Trigonal Ti3MnS6 from first principles

Ti3MnS6 was derived from Ti3NiS6 (R-3) by replacing Ni by Mn.

How was it computed?
The geometry is from PBEsol (VASP, 500 eV cutoff) under symmetry constraints. Single-point runs followed with the hybrid HSE06 (VASP) and mBEEF (VASP). Values from the machine-learned potential MACE-MPA-0 follow a separate relaxation.

Computing times, on virtual CPUs of a shared AMD EPYC server
Method | k-points | One run
PBEsol (VASP) | 7×7×7 | not given
mBEEF (VASP) | 7×7×7 | not given
rSCAN (Quantum ESPRESSO) | 7×7×7 | 26 min on 16 CPUs
HSE06 (VASP) | 6×6×6 | not given
MACE-MPA-0 | n/a | under 1 s on 1 CPU
PBEsol+DMFT (w2dynamics) | 8×8×8 | not given
One run is the wall time to compute the 10-atom cell from scratch, at fixed geometry with those k-points, plus any analysis of its bands, orbitals and charges, which differs between methods. HSE06 (VASP) takes its exact exchange from every second k-point along each axis. DMFT's k-points and times are for primitive cells, which can have fewer atoms, and one run covers its bands and all the iterations of its loop.

A machine-learned potential finds that this structure, once disturbed, distorts and gains at least 9 meV per atom. The formation energy's elemental references include antiferromagnetic fcc Mn and the S8 molecule. HSE06 tends to make a metal's bands too wide and its moments too large, so a GGA is often nearer to measurement. mBEEF is a meta-GGA that was fitted to molecules, solids and adsorption together. The density of states is a broadened average over interpolated bands, and can be 20% or more from the value at the Fermi level itself. The spins were started parallel, and another order may lie lower.

Where are the atoms?
data_Ti3MnS6
_symmetry_space_group_name_H-M 'R-3'
_symmetry_Int_Tables_number 148
_cell_length_a 5.784
_cell_length_b 5.784
_cell_length_c 16.797
_cell_angle_alpha 90
_cell_angle_beta 90
_cell_angle_gamma 120
loop_
_atom_site_label
_atom_site_fract_x
_atom_site_fract_y
_atom_site_fract_z
S1 0.332 0.001 0.0872
Ti1 0 0 0.3328
Ti2 0 0 0
Mn1 0 0 0.5

What does the calculation predict?
Formation energy (eV/atom): PBEsol gives −1.340, MACE-MPA-0 gives −1.262
Spin moment per atom (μB): PBEsol gives 0.29, HSE06 gives 0.31, mBEEF gives 0.33
Volume per atom (Å³): PBEsol gives 16.22, MACE-MPA-0 gives 18.13
Bulk modulus (GPa): MACE-MPA-0 gives 55
Density of states at E_F (states/eV per atom): PBEsol gives 0.44, HSE06 gives 0.21, mBEEF gives 0.34

It has no band gap in PBEsol, and the states at the Fermi level are mainly Ti d and Mn d. It has none in HSE06 either. Dynamical mean-field theory (PBEsol+DMFT in w2dynamics; U = 6 eV and J = 0.76 eV on Mn d; U = 3.7 eV and J = 0.57 eV on Ti d; a static U of 3 eV on S p) describes the paramagnet at 600 K. Such results depend on U and J, and some true Mott insulators stay metals. The paramagnet is a bad metal, in which d electrons of Mn scatter too strongly to form quasiparticles, so it has no mass enhancement. It has unscreened d moments of up to 3.3 μB.

What is known of its stability?
At 0 K, MACE-MPA-0 finds no imaginary vibration in a supercell of 80 atoms.